Hexagonal Zr3PtPd2Zn3 from first principles

The starting structure is a calculated one from the Open Quantum Materials Database.

Structure relaxed by r2SCAN in the program VASP. Relaxed separately: PBEsol (VASP) and the machine-learned potential PET-OMat-S.

Computing times, on virtual CPUs of a shared Intel Xeon server
Method | k-points | One run
r2SCAN (VASP) | 5×5×9 | not given
r2SCAN (GPAW) | 5×5×9 | 23 min on 8 CPUs
PBEsol (VASP) | 5×5×9 | not given
MGGAC (VASP) | 5×5×9 | not given
PET-OMat-S | n/a | under 1 s on 1 CPU
PBEsol+DMFT (w2dynamics) | 10×6×6 | not given
One run is the wall time to compute the 9-atom cell from scratch, at fixed geometry with those k-points, plus any analysis of its bands, orbitals and charges, which differs between methods. DMFT's k-points and times are for primitive cells, which can have fewer atoms, and one run covers its bands and all the iterations of its loop.

The density of states is a broadened average over interpolated bands, and can be 20% or more from the value at the Fermi level itself.

data_Zr3PtPd2Zn3
_symmetry_space_group_name_H-M 'P-62m'
_symmetry_Int_Tables_number 189
_cell_length_a 7.155
_cell_length_b 7.155
_cell_length_c 3.522
_cell_angle_alpha 90
_cell_angle_beta 90
_cell_angle_gamma 120
loop_
_atom_site_label
_atom_site_fract_x
_atom_site_fract_y
_atom_site_fract_z
Zn1 0 0.2684 0.5
Zr1 0 0.6051 0
Pd1 0.3333 0.6667 0.5
Pt1 0 0 0

Property | Method and value
Formation energy (eV/atom) | r2SCAN gives −0.685, PBEsol gives −0.645, PET-OMat-S gives −0.648
Volume per atom (Å³) | r2SCAN gives 17.35, PBEsol gives 16.94, PET-OMat-S gives 17.66
Bulk modulus (GPa) | PBEsol gives 145, PET-OMat-S gives 127
Density of states at E_F (states/eV per atom) | r2SCAN gives 0.65, PBEsol gives 0.70
Highest phonon at Γ (cm⁻¹) | PBEsol gives 210, PET-OMat-S gives 200

It has no band gap in r2SCAN. Dynamical mean-field theory (PBEsol+DMFT in w2dynamics; U = 5.1 eV and J = 0.7 eV on Pd d) describes the paramagnet at 600 K. Such results depend on U and J. The paramagnet is a Fermi liquid. It has a mass enhancement of 1.0 and no large unscreened d moment.

At 0 K, PBEsol finds no imaginary vibration at the zone centre.